Crystal record: Ba2CoB2O6 (R-3m)

Ba2CoB2O6 was derived from Ba2MgB2O6 (R-3m) by replacing Mg by Co.

How was it computed?
The geometry is from r2SCAN (VASP, 520 eV cutoff) under symmetry constraints. Single-point runs followed with PBEsol+SOC (VASP). Values from PBEsol (VASP) and the machine-learned potential MACE-MPA-0 follow a separate relaxation.

Computing times, on virtual CPUs of a shared Intel Xeon server
Method | k-points | One run
r2SCAN (VASP) | 7×7×7 | not given
PBEsol (VASP) | 7×7×7 | not given
PBEsol+SOC (VASP) | 7×7×7 | not given
MACE-MPA-0 | n/a | under 1 s on 1 CPU
PBEsol+DMFT (w2dynamics) | 8×8×8 | 11 min on 8 CPUs
One run is the wall time to compute the 11-atom cell from scratch, at fixed geometry with those k-points, plus any analysis of its bands, orbitals and charges, which differs between methods. DMFT's k-points and times are for primitive cells, which can have fewer atoms, and one run covers its bands and all the iterations of its loop.

r2SCAN often misses the gap of magnetic compounds like this one. The density of states is a broadened average over interpolated bands, and can be 20% or more from the value at the Fermi level itself. Bulk Ba2CoB2O6 was computed with parallel spins. At its relaxed geometry under PBEsol, one antiparallel start ends about 15 meV per magnetic atom higher, and no other order was tried.

Where are the atoms?
Trigonal, R-3m (No. 166, hexagonal axes), with a = 5.365 Å, c = 16.418 Å
B 6c (0, 0, 0.4106)
O 18h (0.1840, 0.3681, 0.0770)
Co 3a (0, 0, 0)
Ba 6c (0, 0, 0.2237)

What does the calculation predict?
Method | Formation energy (eV/atom) | Spin moment per atom (μB) | Volume per atom (Å³) | Density of states within 0.4 eV of E_F (states/eV per atom)
r2SCAN | −2.641 | 0.27 | 12.40 | 0.25
PBEsol | −2.419 | 0.27 | 12.06 | 0.34
PBEsol+SOC | n/a | 0.27 | n/a | 0.34
MACE-MPA-0 | n/a | n/a | 13.20 | n/a

It has no band gap in r2SCAN, and the states at the Fermi level are mainly Co d. The hybrid HSE06 in the program VASP has no result, as it failed a test of convergence. Dynamical mean-field theory (PBEsol+DMFT in w2dynamics; U = 8.1 eV and J = 0.88 eV on Co d; a static U of 8 eV on O p) describes the paramagnet at 600 K. Such results depend on U and J. The paramagnet is an insulator, but the Monte Carlo doesn't settle the size of its gap. It has unscreened d moments of up to 2.9 μB.

What has been measured?
A sample of this composition has been made, with a cell that fits C2/m (N'Faoui et al., 2019).

What is known of its stability?
At 0 K, MACE-MPA-0 finds it unstable against strain.